Crystal record: BiVS4 (P2/m)

The starting structure is that of PtSe2 (P-3m1), with Pt replaced by equal parts of Bi and V and Se replaced by S in one ordered arrangement.

How was it computed?
VASP relaxed the cell in PBE+D3(BJ), with PBE PAW potentials (S, V_sv, Bi_d), a 500 eV cutoff, Gaussian smearing of 0.1 eV.

Computing times, on virtual CPUs of a shared server
Method | k-points | One run
PBE+D3(BJ) (VASP) | 7×10×5 | 6.6 min on 4 CPUs
One run is the wall time to compute the 6-atom cell from scratch, at fixed geometry with those k-points, plus any analysis of its bands, orbitals and charges, which differs between methods.

A machine-learned potential finds that this structure, once disturbed, distorts and gains at least 19 meV per atom. The density of states is a broadened average over interpolated bands, and can be 20% or more from the value at the Fermi level itself. The formation energy's elemental references include the S8 molecule. The spins were started parallel, and another order may lie lower. The k-mesh alone can make changes of about 3% in the density of states, so its trend here is hardly resolved. A review of the runs doubts the density of states, as the average over energy may be far from the value at the Fermi level itself, and can even change the other way.

What does the calculation predict?
Method | Formation energy (eV/atom) | Volume per atom (Å³) | Density of states at E_F (states/eV per atom)
PBE+D3(BJ) | −0.534 | 20.20 | 0.34

It has no band gap in PBE+D3(BJ), and the states at the Fermi level are mainly V d and S p.

Where are the atoms?
data_BiVS4
_symmetry_space_group_name_H-M 'P2/m'
_symmetry_Int_Tables_number 10
_cell_length_a 5.264
_cell_length_b 3.507
_cell_length_c 6.578
_cell_angle_alpha 90
_cell_angle_beta 93.5
_cell_angle_gamma 90
loop_
_atom_site_label
_atom_site_fract_x
_atom_site_fract_y
_atom_site_fract_z
S1 0.7435 0.5 0.1285
S2 0.2791 0 0.2891
V1 0 0 0
Bi1 0 0.5 0.5